Relaxed structures: TiSnSe4

In TiSnSe4, one Sn atom in 4 was replaced by Al, Cr or Ga. All runs used one cell of 24 atoms, in which the atoms and the lattice relaxed.

TiSnSe4 (P3m1), relaxed in rVV10:
{"group": "P3m1", "cell": {"a": 3.769, "c": 12.295}, "sites": [["Se", "1a", 0, 0, 0.0116], ["Se", "1a", 0, 0, 0.4932], ["Se", "1b", "1/3", "2/3", 0.7417], ["Se", "1c", "2/3", "1/3", 0.254], ["Sn", "1c", "2/3", "1/3", 0.8764], ["Ti", "1b", "1/3", "2/3", 0.373]]}

Al substituting for Sn in TiSnSe4 (P3m1), 1 in 4, relaxed in rVV10:
{"group": "P3m1", "cell": {"a": 7.457, "c": 12.152}, "sites": [["Al", "1a", 0, 0, 0.1235], ["Se", "1a", 0, 0, 0.7488], ["Se", "1b", "1/3", "2/3", 0.262], ["Se", "1c", "2/3", "1/3", 0.5045], ["Se", "1c", "2/3", "1/3", 0.9841], ["Se", "3d", 0.0008, 0.5004, 0.7491], ["Se", "3d", 0.1588, 0.3177, 0.9912], ["Se", "3d", 0.1664, 0.3327, 0.5046], ["Se", "3d", 0.3179, 0.159, 0.2545], ["Sn", "3d", 0.0001, 0.5001, 0.1234], ["Ti", "1b", "1/3", "2/3", 0.6273], ["Ti", "3d", 0.3342, 0.1671, 0.6273]]}

Cr substituting for Sn in TiSnSe4 (P3m1), 1 in 4, spin-polarized, relaxed in rVV10:
{"group": "P3m1", "cell": {"a": 7.461, "c": 12.113}, "sites": [["Cr", "1a", 0, 0, 0.1236], ["Se", "1a", 0, 0, 0.7487], ["Se", "1b", "1/3", "2/3", 0.2636], ["Se", "1c", "2/3", "1/3", 0.5036], ["Se", "1c", "2/3", "1/3", 0.9826], ["Se", "3d", 0.1557, 0.3114, 0.9934], ["Se", "3d", 0.1667, 0.3334, 0.5043], ["Se", "3d", 0.3119, 0.156, 0.2526], ["Se", "3d", 0.5001, 0.0001, 0.7495], ["Sn", "3d", 0.0002, 0.5001, 0.1233], ["Ti", "1b", "1/3", "2/3", 0.6285], ["Ti", "3d", 0.3334, 0.1667, 0.6267]]}

Ga substituting for Sn in TiSnSe4 (P3m1), 1 in 4, relaxed in rVV10:
{"group": "P3m1", "cell": {"a": 7.472, "c": 12.149}, "sites": [["Ga", "1a", 0, 0, 0.1243], ["Se", "1a", 0, 0, 0.7486], ["Se", "1b", "1/3", "2/3", 0.2616], ["Se", "1c", "2/3", "1/3", 0.5046], ["Se", "1c", "2/3", "1/3", 0.9842], ["Se", "3d", 0.001, 0.5005, 0.7487], ["Se", "3d", 0.1614, 0.3228, 0.9896], ["Se", "3d", 0.1663, 0.3326, 0.5049], ["Se", "3d", 0.3237, 0.1618, 0.2562], ["Sn", "3d", 0.0002, 0.5001, 0.1232], ["Ti", "1b", "1/3", "2/3", 0.6258], ["Ti", "3d", 0.3348, 0.1674, 0.6277]]}
